Crystal record: AgSbF2Br2 (P4mm)

This crystal was modelled from CuSbF2Cl2 (P4mm; itself made from PbFCl by substitution) by replacing Cl by Br, then replacing Cu by Ag.

Structure relaxed by PBE+D3(BJ) in the program VASP.

Computing times, on virtual CPUs of a shared server
Method | k-points | One run
PBE+D3(BJ) (VASP) | 9×9×4 | 3.9 min on 1 CPU
One run is the wall time to compute the 6-atom cell from scratch, at fixed geometry with those k-points, plus any analysis of its bands, orbitals and charges, which differs between methods.

A machine-learned potential finds that this structure, once disturbed, distorts and gains at least 13 meV per atom. The density of states is a broadened average over interpolated bands, and can be 20% or more from the value at the Fermi level itself. The formation energy's elemental references include the Br2 molecule.

The crystal is tetragonal (P4mm). Its primitive cell in POSCAR format:
AgSbF2Br2
1.0
3.8729 0 0
0 3.8729 0
0 0 8.4508
F Br Ag Sb
2 2 1 1
Direct
0.5 0 0.9608
0 0.5 0.9608
0.5 0.5 0.6485
0 0 0.2768
0.5 0.5 0.3089
0 0 0.8442

Property | PBE+D3(BJ)
Formation energy (eV/atom) | −1.284
Volume per atom (Å³) | 21.13
Density of states at E_F (states/eV per atom) | 0.09

It has no band gap in PBE+D3(BJ), and the states at the Fermi level are mainly Br p, Ag d and Sb p.